Cubic Ag3Au5Zn8 from first principles

This crystal was built from AgZn (Pm-3m) by replacing 62.5% of the Ag by Au in an ordered pattern.

VASP relaxed the cell in PBE, with PBE PAW potentials (Zn, Ag, Au), a 450 eV cutoff, Gaussian smearing of 0.1 eV. A copy was also relaxed with the machine-learned potential MACE-MPA-0.

Computing times, on virtual CPUs of a shared server
Method | k-points | One run
PBE (VASP) | 5×5×5 | 3 min on 1 CPU
MACE-MPA-0 | n/a | under 1 s on 1 CPU
One run is the wall time to compute the 16-atom cell from scratch, at fixed geometry with those k-points, plus any analysis of its bands, orbitals and charges, which differs between methods.

The density of states is a broadened average over interpolated bands, and can be 20% or more from the value at the Fermi level itself. The orbitals' densities at the program's own Fermi level add up to more than the PBE density of states. Two such values in three are over 10% too low, and some by half.

Property | Method and value
Formation energy (eV/atom) | PBE gives −0.160, MACE-MPA-0 gives −0.162
Volume per atom (Å³) | PBE gives 16.13, MACE-MPA-0 gives 16.10
Bulk modulus (GPa) | MACE-MPA-0 gives 106
Density of states within 0.4 eV of E_F (states/eV per atom) | PBE gives 0.23

It has no band gap in PBE.

At 0 K, MACE-MPA-0 finds no imaginary vibration at the zone centre. Its PBE energy of mixing from AgZn and AuZn in the Pm-3m structure is −15 meV/atom.

{"space_group": "Pm-3m (No. 221)", "abc_angstrom": [6.367, 6.367, 6.367], "angles": [90, 90, 90], "sites": [["Zn", "8g", 0.249, 0.249, 0.249], ["Au", "1a", 0, 0, 0], ["Au", "3d", 0, 0, 0.5], ["Ag", "3c", 0, 0.5, 0.5], ["Au", "1b", 0.5, 0.5, 0.5]]}